Relaxed structures: Fe2CoPt

A uniaxial stress strained Fe2CoPt along [001]. Positive strain is tensile. Indices refer to the conventional cell of the ordered crystal (Amm2). On the tetragonal axes of the simpler crystal in which Co and Pt aren't told apart, [001] is of the type <110>. The atoms and the rest of the lattice relaxed, so that the only stress is the imposed one.

Fe2CoPt (Amm2), -1.5% uniaxial strain along [001], spin-polarized, relaxed in PBE:
{"group": "Amm2", "cell": {"a": 7.309, "b": 3.785, "c": 11.034}, "sites": [["Co", "2a", 0, 0, 0.1687], ["Co", "2a", 0, 0, 0.831], ["Co", "2b", 0.5, 0, 0.1669], ["Fe", "4c", 0.2397, 0, 0.6702], ["Fe", "4c", 0.2432, 0, 0.3263], ["Fe", "4c", 0.2467, 0, 0.0038], ["Pt", "2a", 0, 0, 0.4983], ["Pt", "2b", 0.5, 0, 0.5059], ["Pt", "2b", 0.5, 0, 0.8284]]}

Fe2CoPt (Amm2), +1.5% uniaxial strain along [001], spin-polarized, relaxed in PBE:
{"group": "Amm2", "cell": {"a": 7.12, "b": 3.798, "c": 11.37}, "sites": [["Co", "2a", 0, 0, 0.1664], ["Co", "2a", 0, 0, 0.833], ["Co", "2b", 0.5, 0, 0.1674], ["Fe", "4c", 0.2395, 0, 0.3259], ["Fe", "4c", 0.2396, 0, 0.6704], ["Fe", "4c", 0.2475, 0, 0.0039], ["Pt", "2a", 0, 0, 0.4987], ["Pt", "2b", 0.5, 0, 0.5047], ["Pt", "2b", 0.5, 0, 0.8294]]}

Fe2CoPt (Amm2), +3% uniaxial strain along [001], spin-polarized, relaxed in PBE:
{"group": "Amm2", "cell": {"a": 6.973, "b": 3.837, "c": 11.538}, "sites": [["Co", "2a", 0, 0, 0.165], ["Co", "2a", 0, 0, 0.834], ["Co", "2b", 0.5, 0, 0.1677], ["Fe", "4c", 0.2375, 0, 0.325], ["Fe", "4c", 0.2391, 0, 0.6707], ["Fe", "4c", 0.2476, 0, 0.0045], ["Pt", "2a", 0, 0, 0.4987], ["Pt", "2b", 0.5, 0, 0.5039], ["Pt", "2b", 0.5, 0, 0.8304]]}

Fe2CoPt (Amm2), +3% uniaxial strain along [001], other dimensions held, spin-polarized, relaxed in PBE:
{"group": "Amm2", "cell": {"a": 7.238, "b": 3.778, "c": 11.538}, "sites": [["Co", "2a", 0, 0, 0.1668], ["Co", "2a", 0, 0, 0.8326], ["Co", "2b", 0.5, 0, 0.1674], ["Fe", "4c", 0.2388, 0, 0.327], ["Fe", "4c", 0.2406, 0, 0.6699], ["Fe", "4c", 0.2479, 0, 0.0031], ["Pt", "2a", 0, 0, 0.4993], ["Pt", "2b", 0.5, 0, 0.5048], ["Pt", "2b", 0.5, 0, 0.8289]]}
